Relaxed structures: C32H30O8S2

Hydrostatic pressure was applied to C32H30O8S2. The atoms and the lattice relaxed at each pressure.

C32H30O8S2 (P-1), relaxed in rVV10:
{"group": "P-1", "cell": {"a": 5.021, "b": 10.405, "c": 13.396, "alpha": 100.46, "beta": 93.19, "gamma": 95.34}, "sites": [["C", "2i", 0.0348, 0.5084, 0.317], ["C", "2i", 0.0796, 0.2275, 0.6596], ["C", "2i", 0.104, 0.7223, 0.2684], ["C", "2i", 0.1391, 0.1467, 0.1497], ["C", "2i", 0.1403, 0.4474, 0.6127], ["C", "2i", 0.1458, 0.0989, 0.6477], ["C", "2i", 0.1583, 0.5938, 0.2566], ["C", "2i", 0.2044, 0.3145, 0.5984], ["C", "2i", 0.3199, 0.047, 0.5746], ["C", "2i", 0.3459, 0.2949, 0.9245], ["C", "2i", 0.3611, 0.1082, 0.2153], ["C", "2i", 0.3794, 0.9145, 0.5613], ["C", "2i", 0.384, 0.2667, 0.5288], ["C", "2i", 0.4301, 0.7447, 0.0129], ["C", "2i", 0.4435, 0.1346, 0.512], ["C", "2i", 0.4828, 0.7709, 0.7181], ["H", "2i", 0.0625, 0.035, 0.6965], ["H", "2i", 0.0822, 0.4071, 0.3063], ["H", "2i", 0.1119, 0.6813, 0.9246], ["H", "2i", 0.1714, 0.2218, 0.9182], ["H", "2i", 0.1739, 0.9191, 0.9411], ["H", "2i", 0.1987, 0.7889, 0.2234], ["H", "2i", 0.23, 0.513, 0.5659], ["H", "2i", 0.2732, 0.0413, 0.2622], ["H", "2i", 0.2956, 0.3938, 0.9554], ["H", "2i", 0.2964, 0.5548, 0.2016], ["H", "2i", 0.3805, 0.2872, 0.3276], ["H", "2i", 0.3813, 0.7069, 0.7641], ["H", "2i", 0.4087, 0.2944, 0.8471], ["H", "2i", 0.4857, 0.3343, 0.4866], ["H", "2i", 0.4893, 0.0505, 0.1644], ["O", "2i", 0.0395, 0.9524, 0.8946], ["O", "2i", 0.1286, 0.2619, 0.1379], ["O", "2i", 0.2609, 0.6448, 0.9618], ["O", "2i", 0.4019, 0.8616, 0.0108], ["S", "2i", 0.2109, 0.8072, 0.6336]]}

C32H30O8S2 (P-1), at 0.5 GPa, relaxed in rVV10:
{"group": "P-1", "cell": {"a": 4.961, "b": 10.32, "c": 13.256, "alpha": 100.71, "beta": 92.97, "gamma": 96.0}, "sites": [["C", "2i", 0.0442, 0.5073, 0.3159], ["C", "2i", 0.0744, 0.2278, 0.6616], ["C", "2i", 0.1124, 0.7224, 0.2657], ["C", "2i", 0.1343, 0.449, 0.6134], ["C", "2i", 0.1407, 0.1468, 0.1492], ["C", "2i", 0.1421, 0.0987, 0.6498], ["C", "2i", 0.1687, 0.5934, 0.2543], ["C", "2i", 0.2011, 0.3157, 0.5997], ["C", "2i", 0.3177, 0.0469, 0.5755], ["C", "2i", 0.3392, 0.2959, 0.9251], ["C", "2i", 0.3653, 0.1087, 0.2148], ["C", "2i", 0.3759, 0.9132, 0.5614], ["C", "2i", 0.384, 0.2685, 0.5296], ["C", "2i", 0.4326, 0.7435, 0.0131], ["C", "2i", 0.4442, 0.1356, 0.5126], ["C", "2i", 0.4736, 0.7686, 0.7188], ["H", "2i", 0.0588, 0.0341, 0.6994], ["H", "2i", 0.0939, 0.4058, 0.3056], ["H", "2i", 0.1107, 0.6791, 0.9236], ["H", "2i", 0.162, 0.2216, 0.9194], ["H", "2i", 0.1765, 0.9201, 0.9425], ["H", "2i", 0.2082, 0.7899, 0.2202], ["H", "2i", 0.2245, 0.5151, 0.5658], ["H", "2i", 0.2762, 0.042, 0.263], ["H", "2i", 0.2901, 0.3957, 0.9568], ["H", "2i", 0.3094, 0.5543, 0.199], ["H", "2i", 0.3692, 0.705, 0.7659], ["H", "2i", 0.3897, 0.291, 0.3272], ["H", "2i", 0.4, 0.2949, 0.8464], ["H", "2i", 0.4873, 0.3372, 0.4871], ["H", "2i", 0.4926, 0.0495, 0.1632], ["O", "2i", 0.0425, 0.9535, 0.8953], ["O", "2i", 0.1324, 0.263, 0.1374], ["O", "2i", 0.2627, 0.6422, 0.9597], ["O", "2i", 0.4014, 0.8616, 0.0136], ["S", "2i", 0.2012, 0.804, 0.633]]}

C32H30O8S2 (P-1), at 0.5 GPa, relaxed in r2SCAN+D3(BJ):
{"group": "P-1", "cell": {"a": 4.939, "b": 10.322, "c": 13.173, "alpha": 100.65, "beta": 93.02, "gamma": 95.68}, "sites": [["C", "2i", 0.0376, 0.5079, 0.3152], ["C", "2i", 0.0794, 0.2284, 0.6624], ["C", "2i", 0.1064, 0.7214, 0.2649], ["C", "2i", 0.1399, 0.448, 0.614], ["C", "2i", 0.1407, 0.1453, 0.1503], ["C", "2i", 0.1456, 0.0996, 0.6504], ["C", "2i", 0.1619, 0.5931, 0.2535], ["C", "2i", 0.2056, 0.3152, 0.6003], ["C", "2i", 0.3194, 0.0473, 0.5758], ["C", "2i", 0.3421, 0.2935, 0.9277], ["C", "2i", 0.3651, 0.1075, 0.2158], ["C", "2i", 0.3757, 0.914, 0.5615], ["C", "2i", 0.3873, 0.2675, 0.53], ["C", "2i", 0.4296, 0.7451, 0.0103], ["C", "2i", 0.4457, 0.1351, 0.5128], ["C", "2i", 0.4747, 0.7706, 0.7184], ["H", "2i", 0.0633, 0.0359, 0.7003], ["H", "2i", 0.0867, 0.4069, 0.305], ["H", "2i", 0.1094, 0.6819, 0.9223], ["H", "2i", 0.1666, 0.2197, 0.9223], ["H", "2i", 0.1738, 0.9201, 0.9407], ["H", "2i", 0.2016, 0.7882, 0.2193], ["H", "2i", 0.23, 0.5132, 0.5663], ["H", "2i", 0.2771, 0.0418, 0.2643], ["H", "2i", 0.292, 0.3925, 0.9589], ["H", "2i", 0.3022, 0.5539, 0.1982], ["H", "2i", 0.3719, 0.7078, 0.7658], ["H", "2i", 0.3886, 0.2888, 0.3275], ["H", "2i", 0.403, 0.2921, 0.8491], ["H", "2i", 0.4908, 0.3351, 0.4874], ["H", "2i", 0.4916, 0.0485, 0.1641], ["O", "2i", 0.0393, 0.9534, 0.8942], ["O", "2i", 0.1307, 0.2605, 0.1388], ["O", "2i", 0.26, 0.6453, 0.9586], ["O", "2i", 0.3991, 0.8619, 0.0096], ["S", "2i", 0.2033, 0.8067, 0.6334]]}

C32H30O8S2 (P-1), at 1 GPa, relaxed in rVV10:
{"group": "P-1", "cell": {"a": 4.919, "b": 10.251, "c": 13.14, "alpha": 100.97, "beta": 92.8, "gamma": 96.51}, "sites": [["C", "2i", 0.051, 0.5061, 0.3149], ["C", "2i", 0.0711, 0.2283, 0.6635], ["C", "2i", 0.1177, 0.722, 0.2633], ["C", "2i", 0.1299, 0.4504, 0.614], ["C", "2i", 0.1399, 0.0987, 0.6515], ["C", "2i", 0.1418, 0.1464, 0.149], ["C", "2i", 0.1755, 0.5925, 0.2522], ["C", "2i", 0.1986, 0.3168, 0.6008], ["C", "2i", 0.3163, 0.047, 0.5763], ["C", "2i", 0.3359, 0.2962, 0.9255], ["C", "2i", 0.368, 0.1085, 0.2146], ["C", "2i", 0.3732, 0.9123, 0.5615], ["C", "2i", 0.3845, 0.2701, 0.5303], ["C", "2i", 0.4334, 0.7427, 0.0129], ["C", "2i", 0.445, 0.1365, 0.5131], ["C", "2i", 0.4671, 0.767, 0.7194], ["H", "2i", 0.0569, 0.0338, 0.7018], ["H", "2i", 0.1028, 0.4045, 0.305], ["H", "2i", 0.1075, 0.6776, 0.9232], ["H", "2i", 0.1569, 0.2208, 0.9202], ["H", "2i", 0.1795, 0.9212, 0.9431], ["H", "2i", 0.2138, 0.7901, 0.2173], ["H", "2i", 0.22, 0.5168, 0.5656], ["H", "2i", 0.2782, 0.0423, 0.2639], ["H", "2i", 0.2874, 0.3968, 0.9576], ["H", "2i", 0.3176, 0.5533, 0.1965], ["H", "2i", 0.3608, 0.7038, 0.7675], ["H", "2i", 0.3957, 0.2947, 0.8458], ["H", "2i", 0.3966, 0.2939, 0.3269], ["H", "2i", 0.489, 0.3396, 0.4876], ["H", "2i", 0.4942, 0.0481, 0.1623], ["O", "2i", 0.0452, 0.9547, 0.8955], ["O", "2i", 0.1354, 0.2635, 0.137], ["O", "2i", 0.2605, 0.6404, 0.9591], ["O", "2i", 0.4027, 0.8617, 0.0141], ["S", "2i", 0.1939, 0.8021, 0.6329]]}

C32H30O8S2 (P-1), at 1 GPa, relaxed in r2SCAN+D3(BJ):
{"group": "P-1", "cell": {"a": 4.892, "b": 10.243, "c": 13.066, "alpha": 100.94, "beta": 92.83, "gamma": 96.28}, "sites": [["C", "2i", 0.0455, 0.5068, 0.3141], ["C", "2i", 0.0757, 0.2288, 0.6643], ["C", "2i", 0.1119, 0.7211, 0.2622], ["C", "2i", 0.1343, 0.4494, 0.6147], ["C", "2i", 0.1422, 0.1452, 0.15], ["C", "2i", 0.1434, 0.0996, 0.6523], ["C", "2i", 0.1694, 0.5924, 0.2512], ["C", "2i", 0.2026, 0.3164, 0.6014], ["C", "2i", 0.3178, 0.0474, 0.5767], ["C", "2i", 0.3392, 0.2941, 0.9278], ["C", "2i", 0.3685, 0.1076, 0.2156], ["C", "2i", 0.3732, 0.913, 0.5616], ["C", "2i", 0.3874, 0.2692, 0.5308], ["C", "2i", 0.4299, 0.7442, 0.0104], ["C", "2i", 0.4464, 0.1361, 0.5134], ["C", "2i", 0.467, 0.7685, 0.719], ["H", "2i", 0.0617, 0.0353, 0.703], ["H", "2i", 0.0969, 0.4056, 0.3043], ["H", "2i", 0.1052, 0.6802, 0.9221], ["H", "2i", 0.1613, 0.2193, 0.9229], ["H", "2i", 0.1769, 0.9211, 0.9413], ["H", "2i", 0.2072, 0.7886, 0.2159], ["H", "2i", 0.224, 0.5151, 0.5661], ["H", "2i", 0.2793, 0.0424, 0.2652], ["H", "2i", 0.2905, 0.3942, 0.9595], ["H", "2i", 0.3111, 0.5529, 0.1954], ["H", "2i", 0.3616, 0.7063, 0.7674], ["H", "2i", 0.3967, 0.2924, 0.327], ["H", "2i", 0.3992, 0.292, 0.8483], ["H", "2i", 0.4917, 0.3377, 0.4878], ["H", "2i", 0.4939, 0.0471, 0.1632], ["O", "2i", 0.0421, 0.9547, 0.8945], ["O", "2i", 0.1344, 0.2612, 0.1384], ["O", "2i", 0.2569, 0.6432, 0.9582], ["O", "2i", 0.4003, 0.862, 0.0104], ["S", "2i", 0.1952, 0.804, 0.6329]]}

C32H30O8S2 (P-1), at 1.5 GPa, relaxed in rVV10:
{"group": "P-1", "cell": {"a": 4.882, "b": 10.198, "c": 13.044, "alpha": 101.22, "beta": 92.67, "gamma": 97.0}, "sites": [["C", "2i", 0.0577, 0.5057, 0.3143], ["C", "2i", 0.0689, 0.2288, 0.665], ["C", "2i", 0.122, 0.7218, 0.2613], ["C", "2i", 0.1256, 0.4511, 0.6144], ["C", "2i", 0.1386, 0.0987, 0.6532], ["C", "2i", 0.1425, 0.1459, 0.1489], ["C", "2i", 0.1817, 0.5921, 0.2505], ["C", "2i", 0.1969, 0.3177, 0.6016], ["C", "2i", 0.3153, 0.0471, 0.577], ["C", "2i", 0.3328, 0.2966, 0.9264], ["C", "2i", 0.3701, 0.1085, 0.2146], ["C", "2i", 0.3707, 0.9116, 0.5614], ["C", "2i", 0.3852, 0.2713, 0.5308], ["C", "2i", 0.4337, 0.7419, 0.0127], ["C", "2i", 0.4457, 0.1373, 0.5136], ["C", "2i", 0.4607, 0.7658, 0.7196], ["H", "2i", 0.0563, 0.0335, 0.7042], ["H", "2i", 0.105, 0.6761, 0.9222], ["H", "2i", 0.1118, 0.4041, 0.3049], ["H", "2i", 0.152, 0.2203, 0.9215], ["H", "2i", 0.1812, 0.9222, 0.9436], ["H", "2i", 0.2155, 0.5177, 0.5652], ["H", "2i", 0.2183, 0.7904, 0.2147], ["H", "2i", 0.2795, 0.0425, 0.2648], ["H", "2i", 0.2851, 0.3978, 0.9589], ["H", "2i", 0.3253, 0.5527, 0.1945], ["H", "2i", 0.3531, 0.7028, 0.7684], ["H", "2i", 0.3919, 0.2945, 0.846], ["H", "2i", 0.4033, 0.2961, 0.327], ["H", "2i", 0.4904, 0.3416, 0.488], ["H", "2i", 0.4954, 0.0469, 0.1618], ["O", "2i", 0.0472, 0.9561, 0.8957], ["O", "2i", 0.1374, 0.2636, 0.1368], ["O", "2i", 0.2593, 0.6387, 0.9577], ["O", "2i", 0.4028, 0.8617, 0.0149], ["S", "2i", 0.1871, 0.8005, 0.6323]]}

C32H30O8S2 (P-1), at 2 GPa, relaxed in rVV10:
{"group": "P-1", "cell": {"a": 4.853, "b": 10.148, "c": 12.964, "alpha": 101.51, "beta": 92.56, "gamma": 97.51}, "sites": [["C", "2i", 0.064, 0.5057, 0.3141], ["C", "2i", 0.0674, 0.2289, 0.6668], ["C", "2i", 0.1212, 0.4515, 0.6144], ["C", "2i", 0.1245, 0.7217, 0.259], ["C", "2i", 0.1386, 0.0988, 0.6548], ["C", "2i", 0.1434, 0.1455, 0.1492], ["C", "2i", 0.1866, 0.5921, 0.249], ["C", "2i", 0.195, 0.3182, 0.6026], ["C", "2i", 0.3151, 0.0471, 0.5777], ["C", "2i", 0.3319, 0.297, 0.9272], ["C", "2i", 0.3691, 0.911, 0.5616], ["C", "2i", 0.3723, 0.1081, 0.2147], ["C", "2i", 0.3852, 0.2724, 0.5315], ["C", "2i", 0.4334, 0.741, 0.0117], ["C", "2i", 0.4467, 0.1379, 0.514], ["C", "2i", 0.4548, 0.7647, 0.7201], ["H", "2i", 0.0575, 0.0335, 0.7066], ["H", "2i", 0.1011, 0.6744, 0.9213], ["H", "2i", 0.1208, 0.4044, 0.3056], ["H", "2i", 0.1492, 0.22, 0.9228], ["H", "2i", 0.1837, 0.9235, 0.9438], ["H", "2i", 0.2101, 0.5181, 0.5643], ["H", "2i", 0.22, 0.7905, 0.2117], ["H", "2i", 0.2807, 0.0429, 0.266], ["H", "2i", 0.2857, 0.399, 0.9599], ["H", "2i", 0.3312, 0.5526, 0.1928], ["H", "2i", 0.3449, 0.7027, 0.7697], ["H", "2i", 0.389, 0.294, 0.8458], ["H", "2i", 0.4106, 0.2988, 0.3266], ["H", "2i", 0.4905, 0.3432, 0.4883], ["H", "2i", 0.4958, 0.0452, 0.1614], ["O", "2i", 0.0494, 0.9574, 0.8958], ["O", "2i", 0.1407, 0.2639, 0.1374], ["O", "2i", 0.2561, 0.6368, 0.9565], ["O", "2i", 0.4029, 0.8615, 0.0148], ["S", "2i", 0.1813, 0.7988, 0.632]]}

C32H30O8S2 (P-1), at 2 GPa, relaxed in r2SCAN+D3(BJ):
{"group": "P-1", "cell": {"a": 4.822, "b": 10.127, "c": 12.889, "alpha": 101.52, "beta": 92.55, "gamma": 97.43}, "sites": [["C", "2i", 0.0595, 0.506, 0.3135], ["C", "2i", 0.0718, 0.2296, 0.6677], ["C", "2i", 0.1192, 0.7207, 0.2577], ["C", "2i", 0.1251, 0.451, 0.6149], ["C", "2i", 0.142, 0.0998, 0.6559], ["C", "2i", 0.144, 0.1444, 0.15], ["C", "2i", 0.1812, 0.5917, 0.2479], ["C", "2i", 0.1987, 0.318, 0.603], ["C", "2i", 0.3165, 0.0475, 0.5781], ["C", "2i", 0.3363, 0.2953, 0.9294], ["C", "2i", 0.3687, 0.9114, 0.5618], ["C", "2i", 0.3725, 0.1073, 0.2155], ["C", "2i", 0.3881, 0.2717, 0.5318], ["C", "2i", 0.429, 0.742, 0.0093], ["C", "2i", 0.4481, 0.1376, 0.5143], ["C", "2i", 0.454, 0.766, 0.7199], ["H", "2i", 0.0622, 0.0351, 0.708], ["H", "2i", 0.0977, 0.6765, 0.9202], ["H", "2i", 0.1162, 0.4051, 0.3051], ["H", "2i", 0.1539, 0.219, 0.9256], ["H", "2i", 0.1818, 0.9231, 0.9423], ["H", "2i", 0.2133, 0.5169, 0.5645], ["H", "2i", 0.2136, 0.789, 0.2101], ["H", "2i", 0.2808, 0.0433, 0.2672], ["H", "2i", 0.2907, 0.3971, 0.9615], ["H", "2i", 0.3255, 0.5521, 0.1916], ["H", "2i", 0.344, 0.7051, 0.7701], ["H", "2i", 0.3938, 0.2911, 0.8481], ["H", "2i", 0.4113, 0.2978, 0.3262], ["H", "2i", 0.4929, 0.3417, 0.4881], ["H", "2i", 0.4948, 0.044, 0.1623], ["O", "2i", 0.0472, 0.9572, 0.895], ["O", "2i", 0.1409, 0.2622, 0.1385], ["O", "2i", 0.2511, 0.639, 0.9556], ["O", "2i", 0.4003, 0.8616, 0.0112], ["S", "2i", 0.1822, 0.8004, 0.6323]]}

C32H30O8S2 (P-1), at 2 GPa, relaxed in HSE06+D3(BJ):
{"group": "P-1", "cell": {"a": 4.847, "b": 10.098, "c": 12.968, "alpha": 100.99, "beta": 93.02, "gamma": 97.22}, "sites": [["C", "2i", 0.0557, 0.5077, 0.3168], ["C", "2i", 0.074, 0.2276, 0.6644], ["C", "2i", 0.1158, 0.7233, 0.262], ["C", "2i", 0.1264, 0.4501, 0.6127], ["C", "2i", 0.1405, 0.1467, 0.1503], ["C", "2i", 0.1438, 0.098, 0.6531], ["C", "2i", 0.1773, 0.5946, 0.2524], ["C", "2i", 0.1994, 0.3167, 0.6008], ["C", "2i", 0.3184, 0.0466, 0.5769], ["C", "2i", 0.3401, 0.2962, 0.9264], ["C", "2i", 0.3671, 0.109, 0.2164], ["C", "2i", 0.3724, 0.9112, 0.5615], ["C", "2i", 0.3858, 0.2711, 0.5303], ["C", "2i", 0.4267, 0.7411, 0.0116], ["C", "2i", 0.4468, 0.137, 0.5136], ["C", "2i", 0.4623, 0.7653, 0.7187], ["H", "2i", 0.0636, 0.0322, 0.7041], ["H", "2i", 0.1003, 0.6754, 0.9214], ["H", "2i", 0.1116, 0.4065, 0.3083], ["H", "2i", 0.1592, 0.2198, 0.9223], ["H", "2i", 0.1814, 0.9206, 0.9422], ["H", "2i", 0.2099, 0.792, 0.215], ["H", "2i", 0.214, 0.5169, 0.5632], ["H", "2i", 0.2753, 0.044, 0.2671], ["H", "2i", 0.2934, 0.3978, 0.9576], ["H", "2i", 0.3205, 0.5556, 0.1969], ["H", "2i", 0.3545, 0.7028, 0.7678], ["H", "2i", 0.3983, 0.2926, 0.846], ["H", "2i", 0.4031, 0.2974, 0.3271], ["H", "2i", 0.489, 0.3411, 0.4867], ["H", "2i", 0.4897, 0.0464, 0.1641], ["O", "2i", 0.0481, 0.9541, 0.8945], ["O", "2i", 0.137, 0.2641, 0.1389], ["O", "2i", 0.253, 0.6388, 0.9576], ["O", "2i", 0.3966, 0.8602, 0.0132], ["S", "2i", 0.1909, 0.7999, 0.632]]}
